Relaxed structures from a DFT study of interstitial Si in WSe2 (P63/mmc)

They can include metastable forms and reference structures, such as a clean host or a free molecule. Learned potentials proposed many of the starting structures, and made any amorphous part.

A periodic cell (Se76SiW38, charge +1, atomic moments summing to 0.8 μB), relaxed in r2SCAN+rVV10:
115
Lattice="-11.5501 -8.5737 0 -13.2001 5.7158 0 -6.6001 0 -13.1509" pbc="T T T"
Se -16.481 -7.606 -11.474
Se -24.756 -4.755 -11.494
Se -21.461 -4.756 -11.493
Se -18.151 -4.751 -11.493
Se -14.84 -4.757 -11.493
Se -26.393 -1.894 -11.491
Se -23.1 -1.901 -11.498
Se -19.802 -1.908 -11.494
Se -16.498 -1.909 -11.498
Se -13.198 -1.898 -11.499
Se -9.91 -1.906 -11.494
Se -21.45 0.946 -11.493
Se -18.154 0.944 -11.494
Se -24.746 0.957 -11.493
Se -14.858 0.957 -11.498
Se -11.559 0.964 -11.494
Se -8.264 0.967 -11.476
Se -19.801 3.796 -11.474
Se -16.494 3.81 -11.493
W -18.147 -6.652 -9.822
W -14.815 -6.645 -9.801
W -26.403 -3.8 -9.829
W -23.103 -3.802 -9.831
W -19.805 -3.812 -9.829
W -16.495 -3.811 -9.831
W -13.197 -3.801 -9.831
W -21.452 -0.953 -9.831
W -18.146 -0.954 -9.833
W -8.262 -0.956 -9.823
W -24.744 -0.949 -9.829
W -14.851 -0.949 -9.836
W -11.551 -0.942 -9.832
W -23.095 1.908 -9.83
W -19.8 1.869 -9.804
W -16.508 1.906 -9.831
W -13.207 1.909 -9.834
W -9.934 1.929 -9.805
W -18.14 4.762 -9.821
Se -16.491 -7.613 -8.163
Se -18.149 -4.752 -8.162
Se -11.547 -4.758 -8.168
Se -21.46 -4.748 -8.154
Se -14.84 -4.744 -8.154
Se -26.383 -1.901 -8.152
Se -23.099 -1.902 -8.165
Se -19.798 -1.906 -8.17
Se -16.497 -1.905 -8.17
Se -13.2 -1.896 -8.171
Se -9.909 -1.904 -8.163
Se -21.458 0.943 -8.155
Se -18.143 0.94 -8.155
Se -14.855 0.955 -8.172
Se -11.568 0.957 -8.157
Se -8.258 0.961 -8.168
Se -19.801 3.804 -8.167
Se -16.495 3.809 -8.161
Se -13.205 3.814 -8.171
Se -18.145 -6.672 -4.981
Se -14.855 -6.667 -4.99
Se -11.548 -6.662 -4.984
Se -23.092 -3.819 -4.983
Se -19.782 -3.815 -4.995
Se -16.494 -3.813 -4.979
Se -13.207 -3.798 -4.997
Se -9.892 -3.801 -4.996
Se -21.441 -0.954 -4.989
Se -18.15 -0.962 -4.981
Se -14.853 -0.953 -4.981
Se -11.552 -0.952 -4.981
Se -8.251 -0.956 -4.987
Se -4.967 -0.957 -5
Se -19.802 1.9 -4.984
Se -16.51 1.886 -4.998
Se -13.2 1.894 -4.99
Se -9.89 1.89 -4.997
Se -14.859 4.755 -4.988
W -16.535 3.787 -3.351
W -13.21 -7.62 -3.331
W -21.416 -4.786 -3.347
W -18.142 -4.767 -3.318
W -14.842 -4.764 -3.32
W -8.255 -4.766 -3.322
W -11.55 -4.727 -3.347
W -23.088 -1.902 -3.329
W -19.799 -1.916 -3.32
W -16.499 -1.908 -3.315
W -13.204 -1.903 -3.319
W -9.898 -1.904 -3.321
W -6.605 -1.909 -3.322
W -18.153 0.943 -3.32
W -8.247 0.944 -3.321
W -4.947 0.943 -3.323
W -14.855 0.954 -3.321
W -11.544 0.955 -3.323
W -13.203 3.794 -3.33
Se -14.856 -6.668 -1.658
Se -11.549 -6.654 -1.677
Se -23.086 -3.824 -1.676
Se -19.791 -3.822 -1.658
Se -16.492 -3.814 -1.653
Se -13.196 -3.802 -1.658
Se -9.9 -3.804 -1.658
Se -6.604 -3.815 -1.658
Se -21.44 -0.952 -1.658
Se -18.151 -0.96 -1.653
Se -8.249 -0.957 -1.654
Se -4.957 -0.964 -1.66
Se -14.852 -0.949 -1.653
Se -11.548 -0.95 -1.658
Se -16.51 1.899 -1.658
Se -13.199 1.893 -1.658
Se -9.889 1.899 -1.658
Se -6.594 1.897 -1.657
Se -14.868 4.749 -1.678
Si -0.002 -0.001 0

A periodic cell (Se36SiW18), relaxed in r2SCAN+rVV10:
55
Lattice="9.9001 0 0 4.95 8.5737 0 0 0 13.1509" pbc="T T T"
Se 9.901 3.933 1.487
Se 8.353 6.609 1.482
Se 11.469 6.62 1.466
Se 4.956 0.933 1.631
Se 1.688 0.978 1.638
Se 8.218 0.995 1.643
Se 3.288 3.826 1.627
Se 6.614 3.821 1.608
Se 4.968 6.621 1.644
W 3.321 1.917 3.274
W 6.575 1.926 3.274
W 9.907 2.273 3.276
W 4.955 4.728 3.276
W 8.303 4.795 3.273
W 11.478 4.817 3.273
W 6.926 7.443 3.272
W 12.874 7.433 3.271
W 9.91 7.521 3.271
Si 14.843 8.566 3.276
Se 4.956 0.93 4.915
Se 1.693 0.979 4.914
Se 8.221 0.994 4.907
Se 3.285 3.826 4.922
Se 6.618 3.821 4.942
Se 4.968 6.623 4.905
Se 9.902 3.936 5.059
Se 8.355 6.609 5.062
Se 11.469 6.62 5.077
Se 3.298 1.904 8.184
Se 6.597 1.903 8.185
Se 9.898 1.903 8.188
Se 4.947 4.761 8.185
Se 8.245 4.76 8.191
Se 11.55 4.761 8.19
Se 6.598 7.621 8.187
Se 9.899 7.622 8.192
Se 13.2 7.621 8.188
W 1.656 0.958 9.848
W 4.953 0.96 9.847
W 8.254 0.959 9.848
W 3.307 3.812 9.848
W 6.601 3.813 9.847
W 9.905 3.814 9.848
W 4.955 6.671 9.847
W 8.254 6.674 9.848
W 11.557 6.674 9.848
Se 3.298 1.903 11.511
Se 6.597 1.903 11.51
Se 9.898 1.903 11.508
Se 4.947 4.761 11.51
Se 8.245 4.76 11.504
Se 11.552 4.761 11.503
Se 6.597 7.62 11.508
Se 9.899 7.622 11.505
Se 13.2 7.621 11.508

A periodic cell (Se36SiW18), relaxed in r2SCAN+rVV10:
55
Lattice="9.9001 0 0 4.95 8.5737 0 0 0 13.1509" pbc="T T T"
Se 4.972 0.947 1.511
Se 1.656 0.95 1.492
Se 8.239 0.954 1.526
Se 3.299 3.844 1.518
Se 6.588 3.82 1.549
Se 9.897 3.819 1.526
Se 4.92 6.66 1.518
Se 8.272 6.654 1.511
Se 11.54 6.672 1.551
W 3.337 1.924 3.131
W 6.601 7.568 3.13
W 6.592 1.903 3.192
W 9.889 1.903 3.163
W 4.932 4.77 3.201
W 8.249 4.763 3.192
W 11.54 4.755 3.198
W 9.885 7.625 3.196
W 13.191 7.622 3.198
Se 1.722 0.908 4.67
Se 8.248 0.963 4.846
Se 9.894 3.804 4.849
Se 8.24 6.667 4.849
Se 4.943 0.966 4.85
Se 3.294 3.802 4.854
Se 6.595 3.818 4.858
Se 4.955 6.684 4.853
Se 11.542 6.673 4.861
Se 10.647 1.474 7.156
Se 3.401 1.926 8.309
Se 6.596 1.899 8.328
Se 4.949 4.766 8.333
Se 8.233 4.778 8.326
Se 11.511 4.761 8.345
Se 6.625 7.516 8.296
Se 13.167 7.646 8.343
Se 9.899 7.613 8.361
Si 9.461 2.171 8.743
W 1.647 0.956 9.844
W 4.96 0.978 10.009
W 3.284 3.82 9.972
W 6.606 3.806 10.009
W 4.933 6.701 9.972
W 8.22 6.657 10.011
W 11.566 6.653 10.018
W 8.075 0.876 10.122
W 9.861 4.026 10.118
Se 3.23 1.892 11.594
Se 9.884 1.919 11.583
Se 4.935 4.779 11.62
Se 6.57 7.685 11.598
Se 6.517 1.943 11.737
Se 8.154 4.823 11.737
Se 11.609 4.776 11.719
Se 13.2 7.55 11.722
Se 9.884 7.621 11.654

A periodic cell (Se36SiW18, charge +2), relaxed in HSE06:
55
Lattice="9.9001 0 0 4.95 8.5737 0 0 0 13.1509" pbc="T T T"
Si 14.843 8.567 0.002
Se 1.672 0.972 1.692
Se 4.953 0.962 1.683
Se 8.23 0.972 1.688
Se 3.308 3.817 1.683
Se 6.598 3.816 1.673
Se 9.901 3.831 1.677
Se 4.95 6.643 1.685
Se 8.261 6.668 1.676
Se 11.541 6.667 1.68
W 3.321 1.92 3.343
W 6.578 1.925 3.341
W 9.896 1.92 3.326
W 4.953 4.738 3.348
W 8.239 4.761 3.33
W 11.553 4.76 3.332
W 6.607 7.615 3.325
W 9.895 7.626 3.332
W 13.187 7.616 3.328
Se 1.654 0.959 4.969
Se 4.955 0.957 4.997
Se 8.25 0.96 4.972
Se 3.305 3.816 5.002
Se 6.603 3.815 5.002
Se 9.9 3.816 4.98
Se 4.953 6.672 4.974
Se 8.249 6.673 4.981
Se 11.553 6.674 4.982
Se 8.248 4.758 8.143
Se 11.544 4.756 8.143
Se 9.895 7.617 8.147
Se 3.298 1.902 8.162
Se 6.601 1.902 8.162
Se 9.897 1.901 8.169
Se 4.95 4.759 8.165
Se 6.599 7.613 8.171
Se 13.195 7.614 8.176
W 4.956 0.948 9.812
W 1.663 0.957 9.815
W 8.243 0.96 9.819
W 3.297 3.816 9.812
W 6.61 3.813 9.814
W 9.897 3.833 9.797
W 8.271 6.649 9.803
W 4.954 6.654 9.82
W 11.527 6.652 9.802
Se 13.176 7.604 11.45
Se 3.308 1.907 11.463
Se 6.588 1.907 11.468
Se 9.902 1.927 11.459
Se 4.949 4.743 11.468
Se 8.252 4.757 11.47
Se 11.541 4.756 11.461
Se 6.622 7.606 11.455
Se 9.896 7.612 11.461

A periodic cell (Se36SiW18, charge +1, net moment 1 μB), relaxed in HSE06:
55
Lattice="9.9001 0 0 4.95 8.5737 0 0 0 13.1509" pbc="T T T"
Se 1.667 0.969 1.707
Se 4.96 0.97 1.701
Se 8.236 0.96 1.7
Se 3.317 3.816 1.699
Se 6.594 3.813 1.693
Se 9.899 3.825 1.691
Se 4.945 6.66 1.698
Se 8.259 6.668 1.69
Se 11.54 6.665 1.697
W 9.895 1.915 3.342
W 8.237 4.76 3.342
W 11.551 4.752 3.344
W 6.605 7.617 3.34
W 9.89 7.628 3.345
W 13.186 7.617 3.346
W 3.324 1.923 3.365
W 6.582 1.93 3.374
W 4.958 4.74 3.374
Se 1.656 0.96 4.987
Se 4.955 0.952 5.019
Se 8.253 0.958 4.994
Se 3.302 3.82 5.019
Se 6.604 3.818 5.023
Se 9.899 3.819 4.995
Se 4.953 6.676 4.992
Se 8.251 6.671 4.993
Se 11.541 6.666 4.995
Se 4.95 4.755 8.15
Se 8.245 4.755 8.121
Se 11.547 4.754 8.125
Se 6.597 7.616 8.15
Se 9.895 7.622 8.126
Se 3.308 1.908 8.15
Se 6.598 1.903 8.151
Se 9.897 1.897 8.151
Se 13.194 7.614 8.158
W 4.96 0.945 9.8
W 1.663 0.956 9.798
W 8.245 0.957 9.804
W 3.298 3.822 9.8
W 6.612 3.814 9.802
W 9.892 3.833 9.77
W 8.268 6.644 9.771
W 11.525 6.65 9.779
W 4.956 6.659 9.802
Se 3.309 1.908 11.447
Se 9.905 1.914 11.446
Se 11.532 4.757 11.446
Se 6.614 7.614 11.444
Se 9.889 7.603 11.444
Se 13.183 7.606 11.436
Se 6.59 1.906 11.455
Se 4.95 4.748 11.453
Se 8.256 4.761 11.451
Si 14.846 8.571 13.149

A periodic cell (Se36SiW18), relaxed in HSE06:
55
Lattice="9.9001 0 0 4.95 8.5737 0 0 0 13.1509" pbc="T T T"
Se 1.655 0.948 1.53
Se 8.245 0.945 1.53
Se 3.327 3.795 1.522
Se 6.576 3.791 1.522
Se 9.9 3.817 1.499
Se 8.247 6.694 1.515
Se 11.555 6.691 1.516
Se 4.948 0.944 1.555
Se 4.951 6.656 1.553
W 8.209 4.785 3.125
W 11.581 4.781 3.127
W 3.288 1.898 3.191
W 6.599 1.894 3.19
W 9.894 1.895 3.158
W 4.947 4.743 3.192
W 6.599 7.618 3.185
W 9.895 7.603 3.188
W 13.193 7.614 3.185
Se 9.898 3.891 4.667
Se 4.95 0.944 4.839
Se 8.259 0.949 4.83
Se 1.64 0.953 4.831
Se 3.29 3.811 4.833
Se 6.616 3.808 4.832
Se 4.953 6.662 4.837
Se 8.243 6.659 4.828
Se 11.558 6.656 4.83
Se 9.898 2.779 7.172
Se 8.169 4.839 8.313
Se 11.623 4.841 8.323
Se 6.606 7.599 8.348
Se 13.193 7.617 8.35
Se 3.278 1.868 8.365
Se 6.608 1.86 8.365
Se 4.952 4.762 8.356
Se 9.893 7.62 8.381
Si 9.911 1.391 8.74
W 9.901 3.817 9.843
W 4.945 0.972 10.025
W 3.298 3.792 9.979
W 6.617 3.78 9.98
W 4.951 6.682 10.019
W 8.225 6.651 10.018
W 11.576 6.664 10.016
W 1.809 0.816 10.127
W 8.104 0.839 10.127
Se 9.905 1.89 11.572
Se 4.956 4.741 11.615
Se 8.291 4.703 11.592
Se 11.505 4.707 11.589
Se 9.894 7.601 11.648
Se 3.344 1.947 11.713
Se 6.541 1.938 11.716
Se 6.607 7.508 11.735
Se 13.19 7.527 11.733

A periodic cell (Se36SiW18, charge -1, net moment 1 μB), relaxed in HSE06:
55
Lattice="9.9001 0 0 4.95 8.5737 0 0 0 13.1509" pbc="T T T"
Se 1.666 0.94 1.48
Se 4.956 0.932 1.489
Se 8.242 0.938 1.484
Se 3.312 3.815 1.496
Se 6.582 3.807 1.495
Se 9.904 3.812 1.485
Se 4.939 6.647 1.494
Se 8.27 6.666 1.473
Se 11.541 6.663 1.501
W 3.321 1.903 3.122
W 6.585 1.891 3.13
W 9.893 1.887 3.116
W 8.231 4.774 3.114
W 11.557 4.757 3.137
W 6.61 7.574 3.108
W 13.189 7.601 3.135
W 4.942 4.752 3.158
W 9.892 7.608 3.154
Se 1.703 0.894 4.696
Se 9.876 3.851 4.723
Se 8.228 0.935 4.751
Se 4.955 0.951 4.799
Se 3.299 3.797 4.806
Se 6.608 3.802 4.793
Se 4.956 6.669 4.795
Se 8.245 6.654 4.794
Se 11.555 6.66 4.802
Se 10.176 1.98 6.765
Se 3.268 1.888 8.4
Se 6.622 1.879 8.395
Se 8.268 4.745 8.404
Se 11.511 4.744 8.404
Se 4.941 4.763 8.392
Se 9.881 7.612 8.409
Se 6.587 7.651 8.397
Se 13.188 7.656 8.394
Si 9.829 1.923 8.829
W 4.945 0.978 10.043
W 3.285 3.806 10.033
W 6.609 3.796 10.033
W 4.938 6.696 10.032
W 8.211 6.655 10.045
W 11.569 6.657 10.043
W 1.729 0.915 10.13
W 8.145 0.892 10.151
W 9.903 3.932 10.154
Se 4.947 4.765 11.647
Se 3.333 1.931 11.725
Se 6.536 1.932 11.733
Se 9.887 1.906 11.707
Se 8.179 4.788 11.728
Se 11.604 4.788 11.735
Se 6.583 7.572 11.722
Se 9.886 7.614 11.657
Se 13.191 7.554 11.735

A periodic cell (Se36SiW18, charge -2), relaxed in HSE06:
55
Lattice="9.9001 0 0 4.95 8.5737 0 0 0 13.1509" pbc="T T T"
Se 1.661 0.94 1.471
Se 4.949 0.931 1.476
Se 8.239 0.938 1.472
Se 3.314 3.813 1.488
Se 6.588 3.809 1.487
Se 9.902 3.811 1.47
Se 4.948 6.647 1.487
Se 8.264 6.665 1.472
Se 11.535 6.665 1.478
W 3.313 1.893 3.112
W 6.578 1.89 3.113
W 9.894 1.89 3.109
W 4.948 4.752 3.144
W 8.242 4.77 3.108
W 11.55 4.764 3.113
W 6.611 7.59 3.107
W 9.892 7.607 3.14
W 13.183 7.592 3.114
Se 1.694 0.914 4.712
Se 8.212 0.92 4.721
Se 9.897 3.853 4.717
Se 4.95 0.947 4.789
Se 3.295 3.799 4.787
Se 6.611 3.796 4.783
Se 4.951 6.67 4.782
Se 8.245 6.656 4.786
Se 11.551 6.658 4.789
Se 9.931 1.918 6.755
Se 3.249 1.885 8.411
Se 6.643 1.88 8.408
Se 8.283 4.736 8.414
Se 11.508 4.735 8.413
Se 4.952 4.769 8.398
Se 9.886 7.614 8.42
Se 6.59 7.671 8.414
Se 13.2 7.675 8.408
Si 9.907 1.915 8.841
W 4.952 0.987 10.047
W 3.297 3.811 10.037
W 6.615 3.8 10.041
W 4.947 6.697 10.043
W 11.582 6.659 10.047
W 8.21 6.651 10.055
W 1.744 0.901 10.176
W 8.17 0.91 10.167
W 9.898 3.928 10.174
Se 3.357 1.948 11.737
Se 6.543 1.936 11.738
Se 9.9 1.91 11.732
Se 4.951 4.767 11.654
Se 8.178 4.789 11.74
Se 11.616 4.792 11.735
Se 6.588 7.553 11.743
Se 9.893 7.617 11.656
Se 13.197 7.561 11.739

A periodic cell (Se36SiW18, charge +4), relaxed in HSE06:
55
Lattice="9.9001 0 0 4.95 8.5737 0 0 0 13.1509" pbc="T T T"
Si 3.306 1.914 0.578
Se 1.522 0.877 1.622
Se 5.093 0.865 1.597
Se 6.628 3.829 1.642
Se 9.876 3.828 1.638
Se 3.296 3.992 1.594
Se 8.252 6.639 1.637
Se 11.541 6.666 1.65
Se 8.252 0.966 1.672
Se 4.96 6.667 1.669
W 3.298 1.905 3.276
W 6.601 1.945 3.308
W 9.889 1.946 3.312
W 4.985 4.744 3.307
W 11.503 4.749 3.308
W 8.249 4.759 3.314
W 6.63 7.586 3.312
W 9.864 7.582 3.308
W 13.189 7.614 3.309
Se 1.67 0.963 4.934
Se 4.936 0.959 4.928
Se 3.299 3.798 4.931
Se 8.247 0.963 4.96
Se 6.605 3.814 4.989
Se 9.9 3.815 4.995
Se 4.958 6.661 4.96
Se 8.254 6.661 4.996
Se 11.54 6.663 4.966
Se 3.3 1.903 8.24
Se 6.604 1.902 8.195
Se 9.894 1.899 8.195
Se 4.953 4.767 8.193
Se 8.251 4.762 8.216
Se 11.541 4.771 8.187
Se 6.594 7.615 8.195
Se 9.901 7.609 8.187
Se 13.195 7.616 8.209
W 1.605 0.926 9.858
W 5.01 0.912 9.854
W 8.254 0.967 9.855
W 6.596 3.808 9.852
W 9.917 3.805 9.852
W 3.296 3.884 9.853
W 4.965 6.666 9.854
W 8.254 6.687 9.852
W 11.545 6.667 9.851
Se 3.309 1.912 11.348
Se 6.616 1.909 11.507
Se 9.881 1.908 11.509
Se 4.964 4.773 11.507
Se 8.25 4.762 11.493
Se 11.527 4.777 11.515
Se 6.594 7.599 11.512
Se 9.902 7.591 11.518
Se 13.195 7.614 11.498

A periodic cell (Se36SiW18, charge +2), relaxed in DD-RSH-CAM:
55
Lattice="9.9001 0 0 4.95 8.5737 0 0 0 13.1509" pbc="T T T"
Si 14.844 8.569 0.001
Se 1.672 0.971 1.686
Se 4.954 0.962 1.677
Se 8.232 0.969 1.683
Se 3.308 3.817 1.676
Se 6.598 3.817 1.667
Se 9.901 3.83 1.67
Se 4.95 6.649 1.68
Se 8.261 6.668 1.67
Se 11.542 6.668 1.673
W 3.32 1.92 3.34
W 6.579 1.924 3.338
W 9.897 1.918 3.324
W 4.953 4.74 3.343
W 8.24 4.761 3.327
W 11.551 4.76 3.329
W 6.607 7.616 3.324
W 9.895 7.625 3.329
W 13.187 7.616 3.328
Se 1.656 0.96 4.973
Se 4.955 0.958 4.997
Se 8.25 0.961 4.975
Se 3.305 3.817 5
Se 6.601 3.815 5.001
Se 9.901 3.816 4.981
Se 4.953 6.672 4.977
Se 8.25 6.673 4.983
Se 11.552 6.673 4.984
Se 8.248 4.758 8.144
Se 11.544 4.757 8.144
Se 9.895 7.616 8.147
Se 3.299 1.902 8.16
Se 6.6 1.901 8.161
Se 9.896 1.901 8.166
Se 4.949 4.758 8.163
Se 6.599 7.613 8.169
Se 13.194 7.613 8.172
W 4.955 0.949 9.815
W 1.663 0.958 9.816
W 8.243 0.959 9.819
W 3.299 3.815 9.816
W 6.609 3.813 9.817
W 9.897 3.832 9.801
W 8.271 6.65 9.806
W 4.954 6.655 9.82
W 11.529 6.653 9.805
Se 3.307 1.906 11.471
Se 6.589 1.906 11.475
Se 9.901 1.924 11.464
Se 4.949 4.744 11.475
Se 8.251 4.757 11.477
Se 11.541 4.756 11.468
Se 6.619 7.607 11.46
Se 9.896 7.612 11.468
Se 13.178 7.604 11.457

A periodic cell (Se36SiW18, charge +1, net moment 1 μB), relaxed in DD-RSH-CAM:
55
Lattice="9.9001 0 0 4.95 8.5737 0 0 0 13.1509" pbc="T T T"
Se 1.667 0.969 1.707
Se 4.96 0.97 1.7
Se 8.236 0.96 1.699
Se 3.317 3.817 1.699
Se 6.594 3.813 1.693
Se 9.899 3.826 1.691
Se 4.945 6.66 1.698
Se 8.26 6.668 1.689
Se 11.54 6.666 1.697
W 9.895 1.915 3.342
W 8.238 4.76 3.342
W 11.552 4.752 3.344
W 6.605 7.617 3.34
W 9.891 7.628 3.345
W 13.186 7.617 3.346
W 3.325 1.923 3.365
W 6.582 1.93 3.374
W 4.958 4.74 3.374
Se 1.656 0.96 4.987
Se 4.955 0.952 5.019
Se 8.253 0.958 4.995
Se 3.302 3.82 5.02
Se 6.604 3.819 5.024
Se 9.899 3.819 4.995
Se 4.953 6.676 4.993
Se 8.251 6.671 4.994
Se 11.542 6.666 4.995
Se 3.308 1.908 8.15
Se 4.95 4.755 8.149
Se 8.245 4.755 8.121
Se 11.547 4.754 8.125
Se 6.596 7.615 8.149
Se 9.895 7.622 8.125
Se 6.598 1.903 8.15
Se 9.897 1.897 8.151
Se 13.194 7.613 8.158
W 4.959 0.945 9.8
W 1.663 0.956 9.798
W 8.245 0.957 9.804
W 3.298 3.822 9.8
W 6.612 3.814 9.802
W 9.892 3.833 9.77
W 8.267 6.644 9.771
W 11.524 6.65 9.779
W 4.955 6.659 9.802
Se 3.309 1.908 11.447
Se 9.905 1.914 11.447
Se 11.532 4.757 11.446
Se 6.614 7.614 11.444
Se 9.889 7.603 11.444
Se 13.183 7.605 11.436
Se 6.59 1.906 11.455
Se 4.95 4.748 11.454
Se 8.255 4.761 11.451
Si 14.846 8.571 13.149

A periodic cell (Se36SiW18), relaxed in DD-RSH-CAM:
55
Lattice="9.9001 0 0 4.95 8.5737 0 0 0 13.1509" pbc="T T T"
Se 1.655 0.948 1.528
Se 8.245 0.945 1.528
Se 3.327 3.795 1.52
Se 6.576 3.791 1.52
Se 9.9 3.817 1.497
Se 8.247 6.695 1.513
Se 11.555 6.691 1.515
Se 4.948 0.944 1.553
Se 4.951 6.656 1.551
W 8.208 4.786 3.126
W 11.581 4.782 3.128
W 3.288 1.898 3.193
W 6.599 1.894 3.192
W 9.894 1.894 3.159
W 4.947 4.743 3.194
W 6.6 7.618 3.187
W 9.895 7.602 3.19
W 13.193 7.614 3.187
Se 9.898 3.892 4.669
Se 4.95 0.944 4.845
Se 8.259 0.949 4.835
Se 1.641 0.953 4.837
Se 3.29 3.812 4.839
Se 6.616 3.808 4.838
Se 4.953 6.662 4.843
Se 8.243 6.66 4.835
Se 11.558 6.656 4.836
Se 9.898 2.781 7.167
Se 8.169 4.839 8.307
Se 11.622 4.841 8.317
Se 6.606 7.599 8.342
Se 13.192 7.618 8.344
Se 3.276 1.868 8.36
Se 6.608 1.86 8.359
Se 4.952 4.762 8.35
Se 9.893 7.62 8.375
Si 9.911 1.389 8.738
W 9.901 3.818 9.842
W 4.945 0.973 10.023
W 3.298 3.792 9.977
W 6.618 3.78 9.978
W 4.952 6.683 10.017
W 8.225 6.651 10.016
W 11.576 6.664 10.014
W 1.81 0.814 10.127
W 8.103 0.837 10.127
Se 9.904 1.889 11.572
Se 4.956 4.74 11.616
Se 8.291 4.703 11.595
Se 11.504 4.707 11.592
Se 9.894 7.602 11.65
Se 3.344 1.947 11.716
Se 6.54 1.938 11.719
Se 6.607 7.506 11.738
Se 13.19 7.526 11.735

A periodic cell (Se36SiW18, charge -1, net moment 1 μB), relaxed in DD-RSH-CAM:
55
Lattice="9.9001 0 0 4.95 8.5737 0 0 0 13.1509" pbc="T T T"
Se 1.666 0.94 1.479
Se 4.956 0.931 1.488
Se 8.242 0.938 1.483
Se 3.312 3.816 1.496
Se 6.582 3.807 1.494
Se 9.904 3.813 1.484
Se 4.939 6.647 1.493
Se 8.27 6.666 1.472
Se 11.541 6.663 1.5
W 3.322 1.903 3.124
W 6.585 1.89 3.133
W 9.892 1.887 3.118
W 8.231 4.775 3.116
W 11.557 4.757 3.139
W 6.611 7.573 3.11
W 13.188 7.6 3.138
W 4.943 4.752 3.161
W 9.892 7.608 3.158
Se 1.704 0.894 4.7
Se 9.877 3.852 4.728
Se 8.228 0.935 4.756
Se 4.955 0.951 4.807
Se 3.3 3.798 4.813
Se 6.608 3.803 4.8
Se 4.957 6.669 4.802
Se 8.245 6.654 4.801
Se 11.555 6.66 4.81
Se 10.173 1.98 6.761
Se 3.267 1.887 8.393
Se 6.622 1.878 8.387
Se 8.268 4.745 8.397
Se 11.51 4.743 8.397
Se 4.941 4.763 8.385
Se 9.88 7.612 8.401
Se 6.587 7.652 8.39
Se 13.187 7.657 8.387
Si 9.827 1.922 8.828
W 4.944 0.979 10.039
W 3.284 3.806 10.029
W 6.609 3.795 10.029
W 4.938 6.697 10.029
W 8.21 6.654 10.042
W 11.569 6.657 10.039
W 1.731 0.914 10.13
W 8.144 0.891 10.15
W 9.903 3.934 10.154
Se 4.947 4.765 11.647
Se 3.334 1.931 11.727
Se 6.535 1.932 11.734
Se 9.887 1.906 11.707
Se 8.178 4.788 11.729
Se 11.605 4.788 11.736
Se 6.583 7.571 11.723
Se 9.886 7.614 11.657
Se 13.191 7.553 11.736

A periodic cell (Se36SiW18, charge -2), relaxed in DD-RSH-CAM:
55
Lattice="9.9001 0 0 4.95 8.5737 0 0 0 13.1509" pbc="T T T"
Se 1.661 0.94 1.47
Se 4.949 0.93 1.475
Se 8.239 0.938 1.471
Se 3.314 3.813 1.487
Se 6.588 3.81 1.486
Se 9.902 3.812 1.469
Se 4.949 6.648 1.486
Se 8.264 6.666 1.471
Se 11.535 6.665 1.477
W 3.314 1.893 3.115
W 6.577 1.89 3.117
W 9.894 1.89 3.111
W 4.948 4.752 3.147
W 8.242 4.771 3.111
W 11.55 4.765 3.116
W 6.611 7.59 3.111
W 9.892 7.607 3.144
W 13.183 7.592 3.117
Se 1.695 0.914 4.718
Se 8.212 0.92 4.726
Se 9.898 3.854 4.723
Se 4.95 0.947 4.797
Se 3.295 3.8 4.794
Se 6.611 3.796 4.791
Se 4.951 6.67 4.79
Se 8.246 6.656 4.794
Se 11.551 6.658 4.797
Se 9.932 1.918 6.753
Se 3.248 1.885 8.404
Se 6.644 1.879 8.401
Se 8.283 4.736 8.406
Se 11.507 4.734 8.405
Se 4.951 4.769 8.39
Se 9.885 7.613 8.413
Se 6.589 7.671 8.406
Se 13.2 7.676 8.401
Si 9.907 1.915 8.842
W 4.951 0.988 10.043
W 3.297 3.811 10.033
W 6.615 3.8 10.037
W 4.947 6.697 10.039
W 11.582 6.658 10.043
W 8.209 6.651 10.052
W 1.746 0.9 10.175
W 8.169 0.909 10.166
W 9.898 3.93 10.173
Se 3.358 1.948 11.738
Se 6.541 1.936 11.739
Se 9.899 1.91 11.732
Se 4.951 4.767 11.654
Se 8.177 4.789 11.741
Se 11.617 4.792 11.736
Se 6.587 7.552 11.744
Se 9.893 7.617 11.655
Se 13.197 7.56 11.739

A periodic cell (Se36SiW18, charge +4), relaxed in DD-RSH-CAM:
55
Lattice="9.9001 0 0 4.95 8.5737 0 0 0 13.1509" pbc="T T T"
Si 3.306 1.914 0.576
Se 1.521 0.877 1.624
Se 5.095 0.864 1.598
Se 6.629 3.829 1.64
Se 9.876 3.829 1.635
Se 3.296 3.995 1.595
Se 8.252 6.639 1.634
Se 11.541 6.667 1.647
Se 8.252 0.967 1.67
Se 4.961 6.668 1.667
W 3.297 1.905 3.278
W 6.601 1.946 3.31
W 9.889 1.947 3.315
W 4.985 4.744 3.309
W 11.503 4.749 3.311
W 8.249 4.759 3.316
W 6.631 7.586 3.314
W 9.863 7.582 3.311
W 13.188 7.614 3.311
Se 1.671 0.963 4.941
Se 4.936 0.959 4.934
Se 3.3 3.798 4.938
Se 8.247 0.964 4.966
Se 6.606 3.814 4.996
Se 9.9 3.815 5.002
Se 4.959 6.661 4.966
Se 8.255 6.661 5.003
Se 11.539 6.663 4.972
Se 3.299 1.903 8.232
Se 6.604 1.902 8.188
Se 9.893 1.899 8.189
Se 4.953 4.767 8.186
Se 8.251 4.762 8.211
Se 11.54 4.771 8.18
Se 6.594 7.615 8.189
Se 9.901 7.608 8.181
Se 13.194 7.615 8.203
W 3.296 3.885 9.849
W 11.546 6.668 9.85
W 1.605 0.926 9.855
W 5.01 0.911 9.85
W 8.255 0.967 9.853
W 6.595 3.808 9.851
W 9.918 3.805 9.851
W 4.965 6.666 9.853
W 8.254 6.688 9.851
Se 3.309 1.912 11.341
Se 6.616 1.909 11.509
Se 9.88 1.907 11.511
Se 4.963 4.773 11.509
Se 8.249 4.762 11.496
Se 11.527 4.777 11.518
Se 6.593 7.599 11.514
Se 9.902 7.59 11.52
Se 13.195 7.614 11.501
